Relaxed structures: RuGe

A uniaxial stress strained RuGe along [001]. Positive strain is tensile. The atoms and the rest of the lattice relaxed, so that the only stress is the imposed one.

RuGe (Pm-3m), -2.4% uniaxial strain along [001], relaxed in PBEsol (VASP):
{"group": "P4/mmm", "cell": {"a": 3.016, "c": 2.927}, "sites": [["Ge", "1d", 0.5, 0.5, 0.5], ["Ru", "1a", 0, 0, 0]]}

RuGe (Pm-3m), -1.2% uniaxial strain along [001], relaxed in PBEsol (VASP):
{"group": "P4/mmm", "cell": {"a": 3.008, "c": 2.963}, "sites": [["Ge", "1d", 0.5, 0.5, 0.5], ["Ru", "1a", 0, 0, 0]]}

RuGe (Pm-3m), +1.2% uniaxial strain along [001], relaxed in PBEsol (VASP):
{"group": "P4/mmm", "cell": {"a": 2.99, "c": 3.035}, "sites": [["Ge", "1d", 0.5, 0.5, 0.5], ["Ru", "1a", 0, 0, 0]]}

RuGe (Pm-3m), +2.4% uniaxial strain along [001], relaxed in PBEsol (VASP):
{"group": "P4/mmm", "cell": {"a": 2.982, "c": 3.071}, "sites": [["Ge", "1d", 0.5, 0.5, 0.5], ["Ru", "1a", 0, 0, 0]]}

RuGe (Pm-3m), +2.4% uniaxial strain along [001], other dimensions held, relaxed in PBEsol (VASP):
{"group": "P4/mmm", "cell": {"a": 2.999, "c": 3.071}, "sites": [["Ge", "1d", 0.5, 0.5, 0.5], ["Ru", "1a", 0, 0, 0]]}
